Relaxed structures: Ru2FePb

Films of Ru2FePb with (110) faces were cut to different thicknesses. Each has the bulk's composition, and bare surfaces. The in-plane lattice was held at the bulk's, and all atoms relaxed.

The (110) surface of Ru2FePb (Fm-3m), 4.4 Å film, spin-polarized, relaxed in PBEsol:
8
Lattice="4.4142 0 0 0 6.2426 0 0 0 15.2071" pbc="T T F"
Pb 2.207 0 5.867
Ru 0 1.817 6.804
Fe 2.207 3.121 6.835
Ru 0 4.426 6.804
Fe 0 0 8.372
Ru 2.207 1.304 8.403
Ru 2.207 4.938 8.403
Pb 0 3.121 9.34

The (110) surface of Ru2FePb (Fm-3m), 6.6 Å film, spin-polarized, relaxed in PBEsol:
12
Lattice="4.4142 0 0 0 6.2426 0 0 0 17.4141" pbc="T T F"
Pb 2.207 0 6.055
Ru 0 1.496 6.696
Ru 0 4.746 6.696
Fe 2.207 3.121 6.767
Fe 0 0 8.707
Ru 2.207 1.382 8.707
Pb 0 3.121 8.707
Ru 2.207 4.86 8.707
Fe 2.207 3.121 10.647
Ru 0 1.496 10.718
Ru 0 4.746 10.718
Pb 2.207 0 11.359

The (110) surface of Ru2FePb (Fm-3m), 8.8 Å film, spin-polarized, relaxed in PBEsol:
16
Lattice="4.4142 0 0 0 6.2426 0 0 0 19.6212" pbc="T T F"
Pb 2.207 0 6.004
Fe 2.207 3.121 6.595
Ru 0 1.6 6.711
Ru 0 4.643 6.711
Ru 2.207 1.516 8.498
Ru 2.207 4.726 8.498
Fe 0 0 8.63
Pb 0 3.121 8.913
Pb 2.207 0 10.709
Fe 2.207 3.121 10.991
Ru 0 1.605 11.123
Ru 0 4.638 11.123
Ru 2.207 1.521 12.91
Ru 2.207 4.721 12.91
Fe 0 0 13.026
Pb 0 3.121 13.617

The (110) surface of Ru2FePb (Fm-3m), 11.0 Å film, spin-polarized, relaxed in PBEsol:
20
Lattice="4.4142 0 0 0 6.2426 0 0 0 21.8282" pbc="T T F"
Pb 2.207 0 6.095
Ru 0 1.594 6.673
Fe 2.207 3.121 6.693
Ru 0 4.649 6.673
Fe 0 0 8.611
Ru 2.207 1.483 8.625
Ru 2.207 4.759 8.625
Pb 0 3.121 8.827
Pb 2.207 0 10.914
Ru 0 1.493 10.914
Fe 2.207 3.121 10.914
Ru 0 4.749 10.914
Pb 0 3.121 13.001
Fe 0 0 13.217
Ru 2.207 1.483 13.203
Ru 2.207 4.759 13.203
Fe 2.207 3.121 15.135
Ru 0 1.594 15.155
Ru 0 4.649 15.155
Pb 2.207 0 15.733
